Relaxed structures: Ti2CuH2

In Ti2CuH2, one Cu atom in 5 was replaced by Ni or Au. All runs used one cell of 25 atoms, in which the atoms and the lattice relaxed.

Ti2CuH2 (I4/mmm), relaxed in r2SCAN (our DFT code):
{"group": "I4/mmm", "cell": {"a": 3.134, "c": 10.16}, "sites": [["Cu", "2a", 0, 0, 0], ["H", "4d", 0, 0.5, 0.25], ["Ti", "4e", 0, 0, 0.3556]]}

Ti2CuH2 (I4/mmm), relaxed in PBEsol (our DFT code):
{"group": "I4/mmm", "cell": {"a": 3.111, "c": 10.118}, "sites": [["Cu", "2a", 0, 0, 0], ["H", "4d", 0, 0.5, 0.25], ["Ti", "4e", 0, 0, 0.356]]}

Ti2CuH2 (I4/mmm), relaxed in optPBE-vdW (VASP):
{"group": "I4/mmm", "cell": {"a": 3.17, "c": 10.21}, "sites": [["Cu", "2a", 0, 0, 0], ["H", "4d", 0, 0.5, 0.25], ["Ti", "4e", 0, 0, 0.3558]]}

Ti2CuH2 (I4/mmm), relaxed in r2SCAN+rVV10 (our DFT code):
{"group": "I4/mmm", "cell": {"a": 3.125, "c": 10.136}, "sites": [["Cu", "2a", 0, 0, 0], ["H", "4d", 0, 0.5, 0.25], ["Ti", "4e", 0, 0, 0.3557]]}

Ti2CuH2 (I4/mmm), relaxed in HSE06 (our DFT code):
{"group": "I4/mmm", "cell": {"a": 3.146, "c": 10.037}, "sites": [["Cu", "2a", 0, 0, 0], ["H", "4d", 0, 0.5, 0.25], ["Ti", "4e", 0, 0, 0.3547]]}

Ni substituting for Cu in Ti2CuH2 (I4/mmm), 1 in 5, relaxed in r2SCAN (our DFT code) (doubtful):
{"group": "I4/m", "cell": {"a": 6.73, "c": 10.93}, "sites": [["Cu", "8h", 0.0987, 0.311, 0.5], ["H", "4d", 0, 0.5, 0.25], ["H", "16i", 0.0988, 0.801, 0.2522], ["Ni", "2a", 0, 0, 0], ["Ti", "4e", 0, 0, 0.3615], ["Ti", "16i", 0.1008, 0.297, 0.1434]]}

Ni substituting for Cu in Ti2CuH2 (I4/mmm), 1 in 5, relaxed in PBEsol (our DFT code):
{"group": "I4/m", "cell": {"a": 6.648, "c": 10.983}, "sites": [["Cu", "8h", 0.0982, 0.3114, 0.5], ["H", "4d", 0, 0.5, 0.25], ["H", "16i", 0.0985, 0.8009, 0.2522], ["Ni", "2a", 0, 0, 0], ["Ti", "4e", 0, 0, 0.3614], ["Ti", "16i", 0.1008, 0.2967, 0.1428]]}

Ni substituting for Cu in Ti2CuH2 (I4/mmm), 1 in 5, relaxed in optPBE-vdW (VASP) (doubtful: it relaxed to a cell whose proportions differ from the given one's by over 8%):
{"group": "I4/m", "cell": {"a": 7.01, "c": 10.357}, "sites": [["Cu", "8h", 0.0947, 0.2934, 0.5], ["H", "4d", 0, 0.5, 0.25], ["H", "16i", 0.1023, 0.7989, 0.2515], ["Ni", "2a", 0, 0, 0], ["Ti", "4e", 0, 0, 0.3548], ["Ti", "16i", 0.0964, 0.2972, 0.1428]]}

Ni substituting for Cu in Ti2CuH2 (I4/mmm), 1 in 5, relaxed in r2SCAN+rVV10 (our DFT code):
{"group": "I4/m", "cell": {"a": 6.713, "c": 10.898}, "sites": [["Cu", "8h", 0.0981, 0.3107, 0.5], ["H", "4d", 0, 0.5, 0.25], ["H", "16i", 0.0988, 0.8009, 0.2522], ["Ni", "2a", 0, 0, 0], ["Ti", "4e", 0, 0, 0.3616], ["Ti", "16i", 0.1006, 0.2967, 0.1432]]}

Au substituting for Cu in Ti2CuH2 (I4/mmm), 1 in 5, relaxed in r2SCAN (our DFT code):
{"group": "I4/m", "cell": {"a": 6.721, "c": 11.274}, "sites": [["Au", "2a", 0, 0, 0], ["Cu", "8h", 0.0997, 0.3182, 0.5], ["H", "4d", 0, 0.5, 0.25], ["H", "16i", 0.0947, 0.8041, 0.2495], ["Ti", "4e", 0, 0, 0.3628], ["Ti", "16i", 0.1085, 0.3057, 0.1469]]}

Au substituting for Cu in Ti2CuH2 (I4/mmm), 1 in 5, relaxed in PBEsol (our DFT code):
{"group": "I4/m", "cell": {"a": 6.648, "c": 11.283}, "sites": [["Au", "2a", 0, 0, 0], ["Cu", "8h", 0.101, 0.3197, 0.5], ["H", "4d", 0, 0.5, 0.25], ["H", "16i", 0.0936, 0.8048, 0.2491], ["Ti", "4e", 0, 0, 0.3627], ["Ti", "16i", 0.1095, 0.3059, 0.1466]]}

Au substituting for Cu in Ti2CuH2 (I4/mmm), 1 in 5, relaxed in optPBE-vdW (VASP):
{"group": "I4/m", "cell": {"a": 6.797, "c": 11.324}, "sites": [["Au", "2a", 0, 0, 0], ["Cu", "8h", 0.0989, 0.314, 0.5], ["H", "4d", 0, 0.5, 0.25], ["H", "16i", 0.0955, 0.8034, 0.2494], ["Ti", "4e", 0, 0, 0.3621], ["Ti", "16i", 0.1077, 0.3058, 0.1466]]}

Au substituting for Cu in Ti2CuH2 (I4/mmm), 1 in 5, relaxed in r2SCAN+rVV10 (our DFT code):
{"group": "I4/m", "cell": {"a": 6.699, "c": 11.25}, "sites": [["Au", "2a", 0, 0, 0], ["Cu", "8h", 0.1002, 0.3184, 0.5], ["H", "4d", 0, 0.5, 0.25], ["H", "16i", 0.0945, 0.8042, 0.2494], ["Ti", "4e", 0, 0, 0.363], ["Ti", "16i", 0.1087, 0.3057, 0.1468]]}
